Computed properties of TaTiP2 (Pc)

This crystal was built from VP (I41md) by replacing V by Ti, then replacing 50% of the Ti by Ta in an ordered pattern.

Method
r2SCAN: meta-GGA DFT (VASP), gave the structure
PBEsol: plane-wave DFT (VASP), relaxed for itself
PET-OMat-S: machine-learned potential, relaxed for itself

Computing times, on virtual CPUs of a shared AMD EPYC server
Method | k-points | One run
r2SCAN (VASP) | 9×9×9 | not given
r2SCAN (GPAW) | 9×9×9 | 13 min on 8 CPUs
PBEsol (VASP) | 9×9×9 | not given
HSE06 (VASP) | 5×5×5 | not given
RPA@PBEsol (VASP) | n/a | not given
PET-OMat-S | n/a | under 1 s on 1 CPU
PBEsol+DMFT (w2dynamics) | 8×8×6 | not given
One run is the wall time to compute the 8-atom cell from scratch, at fixed geometry with those k-points, plus any analysis of its bands, orbitals and charges, which differs between methods. The RPA's time for a cell covers about twenty starts of its program, on the primitive cell and several k-meshes, which count as one run. DMFT's k-points and times are for primitive cells, which can have fewer atoms, and one run covers its bands and all the iterations of its loop.

The formation energy's elemental references include orthorhombic P. The density of states is a broadened average over interpolated bands, and can be 20% or more from the value at the Fermi level itself.

Structure
The crystal is monoclinic (Pc). Its primitive cell in extended XYZ format, in Å:
8
Lattice="-3.3183 -3.3183 0 -3.3192 3.3192 -0.0018 1.6579 -1.6579 -5.6847" pbc="T T T"
P -1.671 -1.648 -0.944
P -4.957 -1.664 -0.957
P -0.012 -1.646 -3.787
P -3.314 -1.679 -3.799
Ti -1.675 1.634 -5.653
Ti -4.952 0.015 -2.811
Ta -1.654 -1.633 -5.679
Ta -1.684 -0.006 -2.837

Properties
Method | Formation energy (eV/atom) | Volume per atom (Å³) | Bulk modulus (GPa) | Density of states within 0.4 eV of E_F (states/eV per atom)
r2SCAN | −1.055 | 15.66 | n/a | 0.62
PBEsol | −1.059 | 15.27 | n/a | 0.66
PET-OMat-S | −0.990 | 15.72 | 166 | n/a

It has no band gap in r2SCAN, and the states at the Fermi level are mainly Ti d and Ta d. Dynamical mean-field theory (PBEsol+DMFT in w2dynamics; U = 3.7 eV and J = 0.57 eV on Ti d; a static U of 2 eV on P p) describes the paramagnet at 600 K. Such results depend on U and J, and some true Mott insulators stay metals. The paramagnet is a Fermi liquid. It has a mass enhancement of 1.1 and no large unscreened d moment.

Stability
At 0 K, PET-OMat-S finds no imaginary vibration in a supercell of 64 atoms. Its r2SCAN energy of mixing from TiP and TaP in the I41md structure is +15 meV/atom. The RPA's numerical error is about 5 meV per atom in a crystal with a clear gap and 15 in one without, or at times three times that, so it doesn't resolve smaller differences. Between two structures, the frozen 4f shell of Ta can add up to 5 meV per atom for each 1% by which their volumes differ. In RPA@PBEsol (VASP), at the r2SCAN geometry and so with some strain energy, this crystal's formation energy from the elements is −1.025 eV/atom, and its energy of mixing from TiP and TaP in the I41md structure is 12.5 meV/atom.